Triclinic Mg4Sb5As3 from first principles

This crystal was modelled from MgP2 (Pna21) by replacing P by Sb, then replacing 37.5% of the Sb by As in an ordered pattern.

Structure relaxed by r2SCAN in our DFT code. Also run on that structure: the hybrid HSE06 (VASP). Relaxed separately: PBEsol (our DFT code).

Computing times, on virtual CPUs of a shared AMD EPYC server
Method | k-points | One run
r2SCAN (our DFT code) | 2×4×4 | 1.7 min on 1 CPU
PBEsol (our DFT code) | 2×4×4 | 64 s on 1 CPU
MS2 (VASP) | 2×4×4 | not given
RS-DDH (our DFT code) | 1×2×2 | 60 s on 1 CPU
HSE06 (VASP) | 1×2×2 | not given
One run is the wall time to compute the 12-atom cell from scratch, at fixed geometry with those k-points, plus any analysis of its bands, orbitals and charges, which differs between methods. One run of RS-DDH (our DFT code) leaves out the run for its permittivity.

Spin-orbit coupling is left out of the properties listed below, though the crystal holds Sb.

data_Mg4Sb5As3
_symmetry_space_group_name_H-M 'P1'
_symmetry_Int_Tables_number 1
_cell_length_a 5.981
_cell_length_b 6.012
_cell_length_c 10.774
_cell_angle_alpha 90.4
_cell_angle_beta 91.16
_cell_angle_gamma 90.01
loop_
_atom_site_label
_atom_site_fract_x
_atom_site_fract_y
_atom_site_fract_z
Mg1 0.1249 0.0252 0.1507
Mg2 0.8727 0.5232 0.8494
Mg3 0.584 0.4913 0.3504
Mg4 0.3937 0.9719 0.6508
Sb1 0.7437 0.1628 0.0017
Sb2 0.2504 0.664 0.9986
As1 0.2646 0.6457 0.4984
Sb3 0.7422 0.1397 0.502
As2 0.4304 0.3406 0.1342
As3 0.5626 0.8354 0.8655
Sb4 0.9465 0.8075 0.3572
Sb5 0.0844 0.3379 0.6412

At 0 K, r2SCAN finds no imaginary vibration at the zone centre. Its r2SCAN energy of mixing from MgSb2 and MgAs2 in the Pna21 structure is +9 meV/atom.

Property | r2SCAN | HSE06 | PBEsol
Band gap (eV) | 1.03 | 1.35 | 0.74
Formation energy (eV/atom) | −0.280 | n/a | −0.135
Volume per atom (Å³) | 32.28 | n/a | 31.88
Mean static permittivity | 10.4 | n/a | n/a
Bulk modulus (GPa) | n/a | n/a | 36
Harmonic-mean electron mass (m_e) | 0.461 | n/a | 0.461

In r2SCAN the gap is indirect; the valence edge is mainly Sb p; the conduction edge is mainly Sb p and As p.